Crystal record: LiRhSe2 (R3m)

LiRhSe2 was modelled from AgRhSe2 (R3m) by replacing Ag by Li.

Structure relaxed by HSE06 in the program VASP. Also run on that structure: rSCAN (GPAW). Relaxed separately: r2SCAN (VASP) and the machine-learned potential PET-MAD-S 1.6+D3(BJ).

Computing times, on virtual CPUs of a shared Intel Xeon server
Method | k-points | One run
HSE06 (VASP) | 4×4×4 | not given
r2SCAN (VASP) | 9×9×9 | not given
rSCAN (GPAW) | 9×9×9 | 5.9 min on 2 CPUs
TASK (VASP) | 9×9×9 | not given
HSEsol (VASP) | 5×5×5 | not given
PET-MAD-S 1.6+D3(BJ) | n/a | under 1 s on 1 CPU
PBEsol+DMFT (w2dynamics) | 10×10×10 | not given
One run is the wall time to compute the 4-atom cell from scratch, at fixed geometry with those k-points, plus any analysis of its bands, orbitals and charges, which differs between methods. Semilocal runs correct the energies, forces and stresses of HSE06 (VASP) for a coarse k-mesh, and a single run's time leaves them out. DMFT's k-points and times are for primitive cells, which can have fewer atoms, and one run covers its bands and all the iterations of its loop.

The HSE06 k-mesh is coarse, which can put its gap about 0.05 eV off.

The crystal is trigonal (R3m). Its primitive cell in extended XYZ format, in Å:
4
Lattice="1.8592 3.2203 0 -1.8592 3.2203 0 0 -2.1469 6.5357" pbc="T T T"
Se 0 2.147 4.952
Se 0 0 2.4
Rh 0 4.294 3.643
Li 0 4.294 6.412

At 0 K, PBEsol in the program Quantum ESPRESSO finds no imaginary vibration at the zone centre.

Property | Method and value
Band gap (eV) | HSE06 gives 1.65, r2SCAN gives 0.93, rSCAN gives 0.92
Formation energy (eV/atom) | HSE06 gives −0.929, r2SCAN gives −0.838, PET-MAD-S 1.6+D3(BJ) gives −0.821
Volume per atom (Å³) | HSE06 gives 19.57, r2SCAN gives 19.78, PET-MAD-S 1.6+D3(BJ) gives 19.24
Bulk modulus (GPa) | PET-MAD-S 1.6+D3(BJ) gives 63
Harmonic-mean electron mass (m_e) | r2SCAN gives 0.496
Harmonic-mean hole mass (m_e) | r2SCAN gives 1.68
Shear modulus (GPa) | PET-MAD-S 1.6+D3(BJ) gives 14
Highest TO phonon at Γ (cm⁻¹) | PET-MAD-S 1.6+D3(BJ) gives 440

In HSE06 the gap is indirect; the conduction edge is mainly Rh d. Dynamical mean-field theory (PBEsol+DMFT in w2dynamics; U = 4.5 eV and J = 0.67 eV on Rh d; a static U of 3 eV on Se p) describes the paramagnet at 600 K. Such results depend on U and J, and a gap is typically 0.6 eV off. The paramagnet is an insulator, whose states are 41% Rh d just below the gap and 45% just above. It has a gap of about 1.1 eV and no large unscreened d moment.